Relaxed structures: Zr3CN2

Films of Zr3CN2 with (001) faces were cut to different thicknesses. Each has the bulk's composition, and bare surfaces. The in-plane lattice was held at the bulk's, and all atoms relaxed.

The (001) surface of Zr3CN2 (I4/mmm), 6.9 Å film, relaxed in PBEsol (Quantum ESPRESSO):
6
Lattice="3.2406 0 0 0 3.2406 0 0 0 17.6597" pbc="T T F"
N 0 0 6.485
Zr 1.62 1.62 6.639
Zr 0 0 8.83
C 1.62 1.62 8.83
Zr 1.62 1.62 11.021
N 0 0 11.174

The (001) surface of Zr3CN2 (I4/mmm), 6.9 Å film, relaxed in PBE (CP2K):
6
Lattice="3.2676 0 0 0 3.2676 0 0 0 17.6597" pbc="T T F"
N 0 0 6.467
Zr 1.634 1.634 6.625
Zr 0 0 8.83
C 1.634 1.634 8.83
Zr 1.634 1.634 11.035
N 0 0 11.192

The (001) surface of Zr3CN2 (I4/mmm), 13.8 Å film, relaxed in PBEsol (Quantum ESPRESSO):
12
Lattice="3.2406 0 0 0 3.2406 0 0 0 24.5806" pbc="T T F"
N 0 0 6.511
Zr 1.62 1.62 6.644
C 1.62 1.62 8.814
Zr 0 0 8.864
Zr 1.62 1.62 11.116
N 0 0 11.171
N 1.62 1.62 13.409
Zr 0 0 13.464
Zr 1.62 1.62 15.717
C 0 0 15.766
Zr 0 0 17.937
N 1.62 1.62 18.069

The (001) surface of Zr3CN2 (I4/mmm), 13.8 Å film, relaxed in PBE (CP2K):
12
Lattice="3.2676 0 0 0 3.2676 0 0 0 24.5806" pbc="T T F"
N 0 0 6.463
Zr 1.634 1.634 6.6
Zr 0 0 8.834
C 1.634 1.634 8.783
Zr 1.634 1.634 11.096
N 0 0 11.165
N 1.634 1.634 13.415
Zr 0 0 13.485
Zr 1.634 1.634 15.747
C 0 0 15.798
Zr 0 0 17.981
N 1.634 1.634 18.118

The (001) surface of Zr3CN2 (I4/mmm), 20.8 Å film, relaxed in PBEsol (Quantum ESPRESSO):
18
Lattice="3.2406 0 0 0 3.2406 0 0 0 31.5014" pbc="T T F"
N 0 0 6.522
Zr 1.62 1.62 6.651
C 1.62 1.62 8.815
Zr 0 0 8.875
Zr 1.62 1.62 11.122
N 0 0 11.179
N 1.62 1.62 13.429
Zr 0 0 13.47
C 0 0 15.751
Zr 1.62 1.62 15.751
Zr 0 0 18.032
N 1.62 1.62 18.072
N 0 0 20.322
Zr 1.62 1.62 20.379
Zr 0 0 22.627
C 1.62 1.62 22.686
Zr 1.62 1.62 24.851
N 0 0 24.979

The (001) surface of Zr3CN2 (I4/mmm), 20.8 Å film, relaxed in PBE (CP2K):
18
Lattice="3.2676 0 0 0 3.2676 0 0 0 31.5014" pbc="T T F"
N 0 0 6.444
Zr 1.634 1.634 6.579
Zr 0 0 8.816
C 1.634 1.634 8.757
N 0 0 11.144
Zr 1.634 1.634 11.075
N 1.634 1.634 13.406
Zr 0 0 13.46
C 0 0 15.751
Zr 1.634 1.634 15.751
Zr 0 0 18.041
N 1.634 1.634 18.096
N 0 0 20.358
Zr 1.634 1.634 20.426
Zr 0 0 22.685
C 1.634 1.634 22.744
Zr 1.634 1.634 24.923
N 0 0 25.058
